Relaxed structures: GaAl3O6

The Al and Ga atoms of GaAl3O6 were arranged in different patterns on the sites that they share. All patterns used one cell of 20 atoms with 8 of these sites, and the atoms and the lattice relaxed.

GaAl3O6 (R32), relaxed in PBE (VASP):
{"group": "R32", "cell": {"a": 4.875, "c": 26.514}, "sites": [["Al", "6c", 0, 0, 0.0526], ["Al", "6c", 0, 0, 0.1986], ["Al", "6c", 0, 0, 0.4498], ["Ga", "6c", 0, 0, 0.3021], ["O", "9d", 0, 0.2927, 0], ["O", "9e", 0, 0.3059, 0.5], ["O", "18f", 0.0013, 0.689, 0.7517]]}

GaAl3O6 (R-3), R-3 order with 50% unlike pairs, relaxed in PBE (VASP):
{"group": "R-3", "cell": {"a": 4.872, "c": 26.517}, "sites": [["Al", "6c", 0, 0, 0.0725], ["Al", "6c", 0, 0, 0.1755], ["Al", "6c", 0, 0, 0.3249], ["Ga", "6c", 0, 0, 0.4282], ["O", "18f", 0.0014, 0.6894, 0.6261], ["O", "18f", 0.0128, 0.3061, 0.8745]]}

GaAl3O6 (R-3), R-3 order with 12% unlike pairs, relaxed in PBE (VASP):
{"group": "R-3", "cell": {"a": 4.87, "c": 26.546}, "sites": [["Al", "6c", 0, 0, 0.0735], ["Al", "6c", 0, 0, 0.3236], ["Al", "6c", 0, 0, 0.424], ["Ga", "6c", 0, 0, 0.1795], ["O", "18f", 0.0005, 0.6939, 0.3744], ["O", "18f", 0.0119, 0.3101, 0.1227]]}
